Relaxed structures: Hf2PtNiSi2

In Hf2PtNiSi2, one Pt atom in 4 was replaced by Ag or Au. All runs used one cell of 24 atoms, in which the atoms and the lattice relaxed.

Hf2PtNiSi2 (R3m), relaxed in r2SCAN+rVV10+SOC:
{"group": "R3m", "cell": {"a": 4.172, "c": 20.447}, "sites": [["Hf", "3a", 0, 0, 0.0047], ["Hf", "3a", 0, 0, 0.496], ["Ni", "3a", 0, 0, 0.126], ["Pt", "3a", 0, 0, 0.6242], ["Si", "3a", 0, 0, 0.2464], ["Si", "3a", 0, 0, 0.7527]]}

Ag substituting for Pt in Hf2PtNiSi2 (R3m), 1 in 4, relaxed in r2SCAN:
{"group": "R3m", "cell": {"a": 8.376, "c": 20.566}, "sites": [["Ag", "3a", 0, 0, 0.123], ["Hf", "3a", 0, 0, 0.5054], ["Hf", "3a", 0, 0, 0.9941], ["Hf", "9b", 0.0016, 0.5008, 0.5056], ["Hf", "9b", 0.1674, 0.3349, 0.3292], ["Ni", "3a", 0, 0, 0.626], ["Ni", "9b", 0.0005, 0.5002, 0.6259], ["Pt", "9b", 0.1671, 0.3342, 0.4579], ["Si", "3a", 0, 0, 0.2547], ["Si", "3a", 0, 0, 0.7461], ["Si", "9b", 0.0003, 0.5001, 0.2529], ["Si", "9b", 0.1693, 0.3386, 0.0788]]}

Ag substituting for Pt in Hf2PtNiSi2 (R3m), 1 in 4, relaxed in PBEsol:
{"group": "R3m", "cell": {"a": 8.338, "c": 20.472}, "sites": [["Ag", "3a", 0, 0, 0.123], ["Hf", "3a", 0, 0, 0.5055], ["Hf", "3a", 0, 0, 0.9941], ["Hf", "9b", 0.0014, 0.5007, 0.5056], ["Hf", "9b", 0.1674, 0.3349, 0.3291], ["Ni", "3a", 0, 0, 0.6261], ["Ni", "9b", 0.0003, 0.5002, 0.626], ["Pt", "9b", 0.1671, 0.3341, 0.4578], ["Si", "3a", 0, 0, 0.2547], ["Si", "3a", 0, 0, 0.7462], ["Si", "9b", 0.0003, 0.5002, 0.2529], ["Si", "9b", 0.1692, 0.3385, 0.0788]]}

Ag substituting for Pt in Hf2PtNiSi2 (R3m), 1 in 4, relaxed in r2SCAN+rVV10+SOC:
{"group": "R3m", "cell": {"a": 8.348, "c": 20.499}, "sites": [["Ag", "3a", 0, 0, 0.123], ["Hf", "3a", 0, 0, 0.5055], ["Hf", "3a", 0, 0, 0.9941], ["Hf", "9b", 0.0015, 0.5007, 0.5056], ["Hf", "9b", 0.1674, 0.3349, 0.3291], ["Ni", "3a", 0, 0, 0.6261], ["Ni", "9b", 0.0005, 0.5002, 0.626], ["Pt", "9b", 0.1671, 0.3342, 0.4578], ["Si", "3a", 0, 0, 0.2547], ["Si", "3a", 0, 0, 0.7463], ["Si", "9b", 0.0003, 0.5001, 0.2528], ["Si", "9b", 0.1694, 0.3387, 0.0789]]}

Au substituting for Pt in Hf2PtNiSi2 (R3m), 1 in 4, relaxed in r2SCAN:
{"group": "R3m", "cell": {"a": 8.381, "c": 20.578}, "sites": [["Au", "3a", 0, 0, 0.3767], ["Hf", "3a", 0, 0, 0.5061], ["Hf", "3a", 0, 0, 0.9946], ["Hf", "9b", 0.0017, 0.5009, 0.5042], ["Hf", "9b", 0.1682, 0.3364, 0.3277], ["Ni", "3a", 0, 0, 0.874], ["Ni", "9b", 0.0001, 0.5001, 0.8739], ["Pt", "9b", 0.0003, 0.5002, 0.3757], ["Si", "3a", 0, 0, 0.2448], ["Si", "3a", 0, 0, 0.7538], ["Si", "9b", 0.0063, 0.5031, 0.7547], ["Si", "9b", 0.1669, 0.3338, 0.5804]]}

Au substituting for Pt in Hf2PtNiSi2 (R3m), 1 in 4, relaxed in PBEsol:
{"group": "R3m", "cell": {"a": 8.343, "c": 20.485}, "sites": [["Au", "3a", 0, 0, 0.3767], ["Hf", "3a", 0, 0, 0.5061], ["Hf", "3a", 0, 0, 0.9946], ["Hf", "9b", 0.0017, 0.5009, 0.5043], ["Hf", "9b", 0.1682, 0.3363, 0.3276], ["Ni", "3a", 0, 0, 0.874], ["Ni", "9b", 0.0002, 0.5001, 0.8739], ["Pt", "9b", 0.0003, 0.5002, 0.3757], ["Si", "3a", 0, 0, 0.2448], ["Si", "3a", 0, 0, 0.7538], ["Si", "9b", 0.0063, 0.5032, 0.7547], ["Si", "9b", 0.1669, 0.3339, 0.5804]]}

Au substituting for Pt in Hf2PtNiSi2 (R3m), 1 in 4, relaxed in r2SCAN+rVV10+SOC:
{"group": "R3m", "cell": {"a": 8.352, "c": 20.508}, "sites": [["Au", "3a", 0, 0, 0.1233], ["Hf", "3a", 0, 0, 0.5055], ["Hf", "3a", 0, 0, 0.9939], ["Hf", "9b", 0.0029, 0.5015, 0.5057], ["Hf", "9b", 0.1675, 0.3351, 0.329], ["Ni", "3a", 0, 0, 0.6261], ["Ni", "9b", 0.1667, 0.3335, 0.9595], ["Pt", "9b", 0.1668, 0.3336, 0.4576], ["Si", "3a", 0, 0, 0.2551], ["Si", "3a", 0, 0, 0.7463], ["Si", "9b", 0.0005, 0.5002, 0.2529], ["Si", "9b", 0.1697, 0.3395, 0.0787]]}

Au substituting for Pt in Hf2PtNiSi2 (R3m), 1 in 4, relaxed in HSE06:
{"group": "R3m", "cell": {"a": 8.381, "c": 20.57}, "sites": [["Au", "3a", 0, 0, 0.6233], ["Hf", "3a", 0, 0, 0.0054], ["Hf", "3a", 0, 0, 0.494], ["Hf", "9b", 0.0033, 0.5017, 0.0056], ["Hf", "9b", 0.1676, 0.3351, 0.8291], ["Ni", "3a", 0, 0, 0.126], ["Ni", "9b", 0.1667, 0.3335, 0.4595], ["Pt", "9b", 0.1668, 0.3336, 0.9576], ["Si", "3a", 0, 0, 0.2465], ["Si", "3a", 0, 0, 0.7546], ["Si", "9b", 0.0007, 0.5004, 0.7526], ["Si", "9b", 0.1698, 0.3396, 0.579]]}
